Relaxed structures: Hf3ZrN

In Hf3ZrN, every N atom was replaced by C or O. Each began in the structure of Hf3ZrN, and the atoms and the lattice relaxed within its symmetry.

Hf3ZrN (Pm-3m), relaxed in r2SCAN (VASP):
{"group": "Pm-3m", "cell": {"a": 4.5}, "sites": [["Hf", "3c", 0, 0.5, 0.5], ["N", "1b", 0.5, 0.5, 0.5], ["Zr", "1a", 0, 0, 0]]}

Hf3ZrN (Pm-3m), relaxed in LDA (VASP):
{"group": "Pm-3m", "cell": {"a": 4.422}, "sites": [["Hf", "3c", 0, 0.5, 0.5], ["N", "1b", 0.5, 0.5, 0.5], ["Zr", "1a", 0, 0, 0]]}

Hf3ZrN (Pm-3m), relaxed in BEEF-vdW (VASP):
{"group": "Pm-3m", "cell": {"a": 4.517}, "sites": [["Hf", "3c", 0, 0.5, 0.5], ["N", "1b", 0.5, 0.5, 0.5], ["Zr", "1a", 0, 0, 0]]}

Hf3ZrN (Pm-3m), relaxed in TPSS (VASP):
{"group": "Pm-3m", "cell": {"a": 4.494}, "sites": [["Hf", "3c", 0, 0.5, 0.5], ["N", "1b", 0.5, 0.5, 0.5], ["Zr", "1a", 0, 0, 0]]}

Hf3ZrN (Pm-3m), relaxed in vdW-DF-C09 (SIESTA):
{"group": "Pm-3m", "cell": {"a": 4.474}, "sites": [["Hf", "3c", 0, 0.5, 0.5], ["N", "1b", 0.5, 0.5, 0.5], ["Zr", "1a", 0, 0, 0]]}

Hf3ZrC (Pm-3m), relaxed in PBEsol (Quantum ESPRESSO):
{"group": "Pm-3m", "cell": {"a": 4.526}, "sites": [["C", "1b", 0.5, 0.5, 0.5], ["Hf", "3c", 0, 0.5, 0.5], ["Zr", "1a", 0, 0, 0]]}

Hf3ZrC (Pm-3m), relaxed in LDA (VASP):
{"group": "Pm-3m", "cell": {"a": 4.486}, "sites": [["C", "1b", 0.5, 0.5, 0.5], ["Hf", "3c", 0, 0.5, 0.5], ["Zr", "1a", 0, 0, 0]]}

Hf3ZrC (Pm-3m), relaxed in vdW-DF-C09 (SIESTA):
{"group": "Pm-3m", "cell": {"a": 4.532}, "sites": [["C", "1b", 0.5, 0.5, 0.5], ["Hf", "3c", 0, 0.5, 0.5], ["Zr", "1a", 0, 0, 0]]}

Hf3ZrO (Pm-3m), relaxed in TPSS (VASP):
{"group": "Pm-3m", "cell": {"a": 4.488}, "sites": [["Hf", "3c", 0, 0.5, 0.5], ["O", "1b", 0.5, 0.5, 0.5], ["Zr", "1a", 0, 0, 0]]}

Hf3ZrO (Pm-3m), relaxed in vdW-DF-C09 (SIESTA):
{"group": "Pm-3m", "cell": {"a": 4.47}, "sites": [["Hf", "3c", 0, 0.5, 0.5], ["O", "1b", 0.5, 0.5, 0.5], ["Zr", "1a", 0, 0, 0]]}
